Crystal record: Sb4Se3Te3 (P-1)

The starting structure is that of Bi2Te3 (R-3m), with Bi replaced by Sb and half of the Te replaced by Se in one ordered arrangement.

The geometry is from PBEsol (Quantum ESPRESSO, 40 Ry cutoff) under symmetry constraints. Values from the machine-learned potential PET-OMAD-S follow a separate relaxation.

Computing times, on virtual CPUs of a shared server
Method | k-points | One run
PBEsol (Quantum ESPRESSO) | 6×3×3 | 3.1 min on 6 CPUs
r2SCAN+rVV10 (VASP) | 6×3×3 | not given
HSE06@PBE (GPAW) | 3×2×2 | not given
HSE06 (VASP) | 3×2×2 | not given
PET-OMAD-S | n/a | under 1 s on 1 CPU
One run is the wall time to compute the 10-atom cell from scratch, at fixed geometry with those k-points, plus any analysis of its bands, orbitals and charges, which differs between methods.

The relaxed crystal lies within 0.1 Å of the higher symmetry C2/m. In a test of crystals so near a higher symmetry, about one in twenty had stopped over 1 meV per atom short of its minimum.

data_Sb4Se3Te3
_symmetry_space_group_name_H-M 'P-1'
_symmetry_Int_Tables_number 2
_cell_length_a 4.147
_cell_length_b 7.188
_cell_length_c 9.963
_cell_angle_alpha 96.44
_cell_angle_beta 101.99
_cell_angle_gamma 90
loop_
_atom_site_label
_atom_site_fract_x
_atom_site_fract_y
_atom_site_fract_z
Se1 0.179 0.3929 0.359
Se2 0.5 0.5 0
Sb1 0.0957 0.6827 0.1915
Sb2 0.6006 0.209 0.2017
Te1 0 0 0
Te2 0.315 0.1147 0.6294

Sb has 3 Se at 2.79 to 3.03 and 3 Te at 2.98 to 3.12 Å.

At 0 K, PET-OMAD-S finds no imaginary vibration in a supercell of 80 atoms.

Method | Formation energy (eV/atom) | Volume per atom (Å³) | Bulk modulus (GPa)
PBEsol | −0.180 | 28.86 | n/a
PET-OMAD-S | −0.184 | 28.89 | 32